Relaxed structures: RuAl2

In RuAl2, one Al atom in 18 was replaced by Ti or V. All runs used one cell of 27 atoms, in which the atoms and the lattice relaxed.

RuAl2 (I4/mmm), relaxed in r2SCAN+D3(BJ) (our DFT code):
{"group": "I4/mmm", "cell": {"a": 3.109, "c": 8.399}, "sites": [["Al", "4e", 0, 0, 0.3406], ["Ru", "2a", 0, 0, 0]]}

Ti substituting for Al in RuAl2 (I4/mmm), 1 in 18, relaxed in r2SCAN (our DFT code):
{"group": "I4mm", "cell": {"a": 9.36, "c": 8.533}, "sites": [["Al", "2a", 0, 0, 0.3338], ["Al", "8c", 0.1649, 0.1649, 0.82], ["Al", "8c", 0.1682, 0.1682, 0.5058], ["Al", "8d", 0, 0.3301, 0.0094], ["Al", "8d", 0, 0.3379, 0.3274], ["Ru", "2a", 0, 0, 0.6576], ["Ru", "8c", 0.166, 0.166, 0.1726], ["Ru", "8d", 0, 0.3339, 0.664], ["Ti", "2a", 0, 0, 0.0118]]}

Ti substituting for Al in RuAl2 (I4/mmm), 1 in 18, relaxed in PBEsol (our DFT code):
{"group": "I4mm", "cell": {"a": 9.348, "c": 8.521}, "sites": [["Al", "2a", 0, 0, 0.3345], ["Al", "8c", 0.1637, 0.1637, 0.8192], ["Al", "8c", 0.169, 0.169, 0.5052], ["Al", "8d", 0, 0.329, 0.0099], ["Al", "8d", 0, 0.3385, 0.3278], ["Ru", "2a", 0, 0, 0.6552], ["Ru", "8c", 0.1661, 0.1661, 0.1739], ["Ru", "8d", 0, 0.3344, 0.6632], ["Ti", "2a", 0, 0, 0.0136]]}

Ti substituting for Al in RuAl2 (I4/mmm), 1 in 18, relaxed in BEEF-vdW (VASP):
{"group": "I4mm", "cell": {"a": 9.45, "c": 8.564}, "sites": [["Al", "2a", 0, 0, 0.334], ["Al", "8c", 0.165, 0.165, 0.8209], ["Al", "8c", 0.1682, 0.1682, 0.505], ["Al", "8d", 0, 0.3299, 0.0085], ["Al", "8d", 0, 0.3379, 0.3284], ["Ru", "2a", 0, 0, 0.6578], ["Ru", "8c", 0.1661, 0.1661, 0.1724], ["Ru", "8d", 0, 0.3341, 0.6641], ["Ti", "2a", 0, 0, 0.0109]]}

Ti substituting for Al in RuAl2 (I4/mmm), 1 in 18, relaxed in r2SCAN+D3(BJ) (our DFT code):
{"group": "I4mm", "cell": {"a": 9.317, "c": 8.489}, "sites": [["Al", "2a", 0, 0, 0.3337], ["Al", "8c", 0.1651, 0.1651, 0.8205], ["Al", "8c", 0.1681, 0.1681, 0.5057], ["Al", "8d", 0, 0.3302, 0.009], ["Al", "8d", 0, 0.3377, 0.3277], ["Ru", "2a", 0, 0, 0.658], ["Ru", "8c", 0.1661, 0.1661, 0.1724], ["Ru", "8d", 0, 0.334, 0.6641], ["Ti", "2a", 0, 0, 0.0111]]}

Ti substituting for Al in RuAl2 (I4/mmm), 1 in 18, relaxed in HSE06 (our DFT code):
{"group": "I4mm", "cell": {"a": 9.333, "c": 8.516}, "sites": [["Al", "2a", 0, 0, 0.3327], ["Al", "8c", 0.1649, 0.1649, 0.8192], ["Al", "8c", 0.1681, 0.1681, 0.5068], ["Al", "8d", 0, 0.3303, 0.0101], ["Al", "8d", 0, 0.3379, 0.3265], ["Ru", "2a", 0, 0, 0.6582], ["Ru", "8c", 0.1662, 0.1662, 0.1723], ["Ru", "8d", 0, 0.3341, 0.664], ["Ti", "2a", 0, 0, 0.0137]]}

V substituting for Al in RuAl2 (I4/mmm), 1 in 18, spin-polarized, relaxed in r2SCAN (our DFT code):
{"group": "I4mm", "cell": {"a": 9.308, "c": 8.597}, "sites": [["Al", "2a", 0, 0, 0.3329], ["Al", "8c", 0.1593, 0.1593, 0.8158], ["Al", "8c", 0.1716, 0.1716, 0.5033], ["Al", "8d", 0, 0.3229, 0.0144], ["Al", "8d", 0, 0.3419, 0.329], ["Ru", "2a", 0, 0, 0.6454], ["Ru", "8c", 0.1674, 0.1674, 0.1813], ["Ru", "8d", 0, 0.3345, 0.66], ["V", "2a", 0, 0, 0.0061]]}

V substituting for Al in RuAl2 (I4/mmm), 1 in 18, spin-polarized, relaxed in PBEsol (our DFT code):
{"group": "I4mm", "cell": {"a": 9.296, "c": 8.572}, "sites": [["Al", "2a", 0, 0, 0.3335], ["Al", "8c", 0.1586, 0.1586, 0.8165], ["Al", "8c", 0.1719, 0.1719, 0.5031], ["Al", "8d", 0, 0.3233, 0.0136], ["Al", "8d", 0, 0.342, 0.3293], ["Ru", "2a", 0, 0, 0.645], ["Ru", "8c", 0.1668, 0.1668, 0.1806], ["Ru", "8d", 0, 0.3345, 0.6598], ["V", "2a", 0, 0, 0.0095]]}

V substituting for Al in RuAl2 (I4/mmm), 1 in 18, spin-polarized, relaxed in BEEF-vdW (VASP):
{"group": "I4mm", "cell": {"a": 9.395, "c": 8.624}, "sites": [["Al", "2a", 0, 0, 0.3336], ["Al", "8c", 0.1592, 0.1592, 0.8175], ["Al", "8c", 0.1716, 0.1716, 0.5025], ["Al", "8d", 0, 0.3234, 0.0127], ["Al", "8d", 0, 0.3419, 0.33], ["Ru", "2a", 0, 0, 0.6457], ["Ru", "8c", 0.167, 0.167, 0.1804], ["Ru", "8d", 0, 0.3345, 0.6602], ["V", "2a", 0, 0, 0.0074]]}

V substituting for Al in RuAl2 (I4/mmm), 1 in 18, spin-polarized, relaxed in r2SCAN+D3(BJ) (our DFT code):
{"group": "I4mm", "cell": {"a": 9.269, "c": 8.542}, "sites": [["Al", "2a", 0, 0, 0.333], ["Al", "8c", 0.1597, 0.1597, 0.8169], ["Al", "8c", 0.1714, 0.1714, 0.5033], ["Al", "8d", 0, 0.3235, 0.0135], ["Al", "8d", 0, 0.3415, 0.3292], ["Ru", "2a", 0, 0, 0.6462], ["Ru", "8c", 0.1673, 0.1673, 0.1804], ["Ru", "8d", 0, 0.3345, 0.6606], ["V", "2a", 0, 0, 0.0058]]}
